Hf3SbN (Pm-3m)

Hf3SbN was derived from Hf3TaN (Pm-3m) by replacing Ta by Sb.

How was it computed?
Structure relaxed by r2SCAN in the program VASP. Also run on that structure: all-electron PBEsol (FLEUR). Relaxed separately: the machine-learned potential PET-OMat-S.

Computing times, on virtual CPUs of a shared Intel Xeon server
Method | k-points | One run
r2SCAN (VASP) | 8×8×8 | not given
r2SCAN (GPAW) | 8×8×8 | 2.6 min on 6 CPUs
PBEsol (FLEUR) | 8×8×8 | not given
r2SCAN+rVV10 (VASP) | 8×8×8 | not given
TM (VASP) | 8×8×8 | not given
HSE06 (VASP) | 5×5×5 | not given
PET-OMat-S | n/a | under 1 s on 1 CPU
One run is the wall time to compute the 5-atom cell from scratch, at fixed geometry with those k-points, plus any analysis of its bands, orbitals and charges, which differs between methods.

A machine-learned potential finds that this structure, once disturbed, distorts and gains at least 154 meV per atom. The density of states is a broadened average over interpolated bands, and can be 20% or more from the value at the Fermi level itself.

Where are the atoms?
{"space_group": "Pm-3m (No. 221)", "abc_angstrom": [4.447, 4.447, 4.447], "angles": [90, 90, 90], "sites": [["N", "1b", 0.5, 0.5, 0.5], ["Hf", "3c", 0, 0.5, 0.5], ["Sb", "1a", 0, 0, 0]]}

What is known of its stability?
At 0 K, PBEsol in the program VASP finds it unstable against strain.

What does the calculation predict?
Property | r2SCAN | PET-OMat-S | PBEsol
Formation energy (eV/atom) | −0.735 | −0.681 | n/a
Volume per atom (Å³) | 17.59 | 17.84 | n/a
Density of states at E_F (states/eV per atom) | 1.26 | n/a | 1.37

It has no band gap in r2SCAN, and the states at the Fermi level are mainly Hf d.